Relaxed structures: LiLuPdGe

Superlattices of LiLuPdGe and LiLuPdSi were built with (111) interfaces. Each has n planes of Ge and then n of Si, and n was varied. Each stands free: its atoms and lattice relaxed, so the two kinds of layer share one in-plane lattice. The two pure crystals are given unstrained, in the same structure.

Li2Lu2Pd2SiGe (R3m), 1 + 1 superlattice, relaxed in PBEsol:
{"group": "R3m", "cell": {"a": 4.47, "c": 21.891}, "sites": [["Ge", "3a", 0, 0, 0.1252], ["Li", "3a", 0, 0, 0.5005], ["Li", "3a", 0, 0, 0.9997], ["Lu", "3a", 0, 0, 0.3749], ["Lu", "3a", 0, 0, 0.8751], ["Pd", "3a", 0, 0, 0.2516], ["Pd", "3a", 0, 0, 0.7481], ["Si", "3a", 0, 0, 0.625]]}

Li2Lu2Pd2SiGe (R3m), 1 + 1 superlattice, relaxed in r2SCAN:
{"group": "R3m", "cell": {"a": 4.501, "c": 22.042}, "sites": [["Ge", "3a", 0, 0, 0.8747], ["Li", "3a", 0, 0, 0.0003], ["Li", "3a", 0, 0, 0.4996], ["Lu", "3a", 0, 0, 0.1249], ["Lu", "3a", 0, 0, 0.6251], ["Pd", "3a", 0, 0, 0.2522], ["Pd", "3a", 0, 0, 0.7482], ["Si", "3a", 0, 0, 0.375]]}

Li2Lu2Pd2SiGe (R3m), 2 + 2 superlattice, relaxed in HSE06:
{"group": "R3m", "cell": {"a": 4.513, "c": 44.191}, "sites": [["Ge", "3a", 0, 0, 0.0624], ["Ge", "3a", 0, 0, 0.8127], ["Li", "3a", 0, 0, 0.2504], ["Li", "3a", 0, 0, 0.5002], ["Li", "3a", 0, 0, 0.7496], ["Li", "3a", 0, 0, 0.9999], ["Lu", "3a", 0, 0, 0.1881], ["Lu", "3a", 0, 0, 0.4372], ["Lu", "3a", 0, 0, 0.6869], ["Lu", "3a", 0, 0, 0.9378], ["Pd", "3a", 0, 0, 0.1251], ["Pd", "3a", 0, 0, 0.3737], ["Pd", "3a", 0, 0, 0.6248], ["Pd", "3a", 0, 0, 0.8761], ["Si", "3a", 0, 0, 0.3124], ["Si", "3a", 0, 0, 0.5627]]}

Li2Lu2Pd2SiGe (R3m), 2 + 2 superlattice, relaxed in PBEsol:
{"group": "R3m", "cell": {"a": 4.47, "c": 43.785}, "sites": [["Ge", "3a", 0, 0, 0.0623], ["Ge", "3a", 0, 0, 0.8127], ["Li", "3a", 0, 0, 0.2504], ["Li", "3a", 0, 0, 0.5001], ["Li", "3a", 0, 0, 0.7497], ["Li", "3a", 0, 0, 0.9999], ["Lu", "3a", 0, 0, 0.1881], ["Lu", "3a", 0, 0, 0.4372], ["Lu", "3a", 0, 0, 0.6869], ["Lu", "3a", 0, 0, 0.9378], ["Pd", "3a", 0, 0, 0.1251], ["Pd", "3a", 0, 0, 0.3737], ["Pd", "3a", 0, 0, 0.6248], ["Pd", "3a", 0, 0, 0.8761], ["Si", "3a", 0, 0, 0.3124], ["Si", "3a", 0, 0, 0.5627]]}

Li2Lu2Pd2SiGe (R3m), 2 + 2 superlattice, relaxed in r2SCAN:
{"group": "R3m", "cell": {"a": 4.501, "c": 44.088}, "sites": [["Ge", "3a", 0, 0, 0.0624], ["Ge", "3a", 0, 0, 0.8127], ["Li", "3a", 0, 0, 0.2504], ["Li", "3a", 0, 0, 0.5001], ["Li", "3a", 0, 0, 0.7496], ["Li", "3a", 0, 0, 0], ["Lu", "3a", 0, 0, 0.1881], ["Lu", "3a", 0, 0, 0.4372], ["Lu", "3a", 0, 0, 0.6869], ["Lu", "3a", 0, 0, 0.9378], ["Pd", "3a", 0, 0, 0.1251], ["Pd", "3a", 0, 0, 0.3736], ["Pd", "3a", 0, 0, 0.6248], ["Pd", "3a", 0, 0, 0.8762], ["Si", "3a", 0, 0, 0.3124], ["Si", "3a", 0, 0, 0.5627]]}

Li2Lu2Pd2SiGe (P3m1), 3 + 3 superlattice, relaxed in PBEsol:
{"group": "P3m1", "cell": {"a": 4.472, "c": 21.881}, "sites": [["Ge", "1a", 0, 0, 0.876], ["Ge", "1b", "1/3", "2/3", 0.5407], ["Ge", "1c", "2/3", "1/3", 0.7085], ["Li", "1a", 0, 0, 0.001], ["Li", "1a", 0, 0, 0.4989], ["Li", "1b", "1/3", "2/3", 0.1659], ["Li", "1b", "1/3", "2/3", 0.6672], ["Li", "1c", "2/3", "1/3", 0.3319], ["Li", "1c", "2/3", "1/3", 0.8346], ["Lu", "1a", 0, 0, 0.1254], ["Lu", "1a", 0, 0, 0.6246], ["Lu", "1b", "1/3", "2/3", 0.2903], ["Lu", "1b", "1/3", "2/3", 0.793], ["Lu", "1c", "2/3", "1/3", 0.4565], ["Lu", "1c", "2/3", "1/3", 0.9602], ["Pd", "1a", 0, 0, 0.2497], ["Pd", "1a", 0, 0, 0.7505], ["Pd", "1b", "1/3", "2/3", 0.4137], ["Pd", "1b", "1/3", "2/3", 0.92], ["Pd", "1c", "2/3", "1/3", 0.0845], ["Pd", "1c", "2/3", "1/3", 0.5824], ["Si", "1a", 0, 0, 0.3739], ["Si", "1b", "1/3", "2/3", 0.0424], ["Si", "1c", "2/3", "1/3", 0.208]]}

Li2Lu2Pd2SiGe (P3m1), 3 + 3 superlattice, relaxed in r2SCAN:
{"group": "P3m1", "cell": {"a": 4.503, "c": 22.031}, "sites": [["Ge", "1a", 0, 0, 0.8759], ["Ge", "1b", "1/3", "2/3", 0.5407], ["Ge", "1c", "2/3", "1/3", 0.7085], ["Li", "1a", 0, 0, 0.0009], ["Li", "1a", 0, 0, 0.4989], ["Li", "1b", "1/3", "2/3", 0.1658], ["Li", "1b", "1/3", "2/3", 0.6673], ["Li", "1c", "2/3", "1/3", 0.3319], ["Li", "1c", "2/3", "1/3", 0.8346], ["Lu", "1a", 0, 0, 0.1254], ["Lu", "1a", 0, 0, 0.6246], ["Lu", "1b", "1/3", "2/3", 0.2903], ["Lu", "1b", "1/3", "2/3", 0.7931], ["Lu", "1c", "2/3", "1/3", 0.4565], ["Lu", "1c", "2/3", "1/3", 0.9603], ["Pd", "1a", 0, 0, 0.2497], ["Pd", "1a", 0, 0, 0.7505], ["Pd", "1b", "1/3", "2/3", 0.4135], ["Pd", "1b", "1/3", "2/3", 0.9203], ["Pd", "1c", "2/3", "1/3", 0.0845], ["Pd", "1c", "2/3", "1/3", 0.5825], ["Si", "1a", 0, 0, 0.3739], ["Si", "1b", "1/3", "2/3", 0.0424], ["Si", "1c", "2/3", "1/3", 0.2079]]}

LiLuPdSi (F-43m), relaxed in PBEsol:
{"group": "F-43m", "cell": {"a": 6.288}, "sites": [["Li", "4a", 0, 0, 0], ["Lu", "4c", 0.25, 0.25, 0.25], ["Pd", "4b", 0, 0, 0.5], ["Si", "4d", 0.25, 0.25, 0.75]]}

LiLuPdSi (F-43m), relaxed in r2SCAN:
{"group": "F-43m", "cell": {"a": 6.331}, "sites": [["Li", "4a", 0, 0, 0], ["Lu", "4c", 0.25, 0.25, 0.25], ["Pd", "4b", 0, 0, 0.5], ["Si", "4d", 0.25, 0.25, 0.75]]}
